Relaxed structures: Sn3ZnO4

Hydrostatic pressure was applied to Sn3ZnO4. The atoms and the lattice relaxed at each pressure.

Sn3ZnO4 (R3m), at 0.5 GPa, relaxed in rev-vdW-DF2 (VASP):
{"group": "R3m", "cell": {"a": 3.731, "c": 33.515}, "sites": [["O", "3a", 0, 0, 0.0629], ["O", "3a", 0, 0, 0.2678], ["O", "3a", 0, 0, 0.781], ["O", "3a", 0, 0, 0.8882], ["Sn", "3a", 0, 0, 0.204], ["Sn", "3a", 0, 0, 0.715], ["Sn", "3a", 0, 0, 0.9582], ["Zn", "3a", 0, 0, 0.1229]]}

Sn3ZnO4 (R3m), at 1 GPa, relaxed in rev-vdW-DF2 (VASP):
{"group": "R3m", "cell": {"a": 3.721, "c": 33.398}, "sites": [["O", "3a", 0, 0, 0.0838], ["O", "3a", 0, 0, 0.5966], ["O", "3a", 0, 0, 0.8019], ["O", "3a", 0, 0, 0.9764], ["Sn", "3a", 0, 0, 0.1499], ["Sn", "3a", 0, 0, 0.6606], ["Sn", "3a", 0, 0, 0.906], ["Zn", "3a", 0, 0, 0.7417]]}

Sn3ZnO4 (R3m), at 2 GPa, relaxed in rev-vdW-DF2 (VASP):
{"group": "R3m", "cell": {"a": 3.702, "c": 33.201}, "sites": [["O", "3a", 0, 0, 0.1117], ["O", "3a", 0, 0, 0.2193], ["O", "3a", 0, 0, 0.7317], ["O", "3a", 0, 0, 0.9376], ["Sn", "3a", 0, 0, 0.0408], ["Sn", "3a", 0, 0, 0.2858], ["Sn", "3a", 0, 0, 0.7961], ["Zn", "3a", 0, 0, 0.877]]}
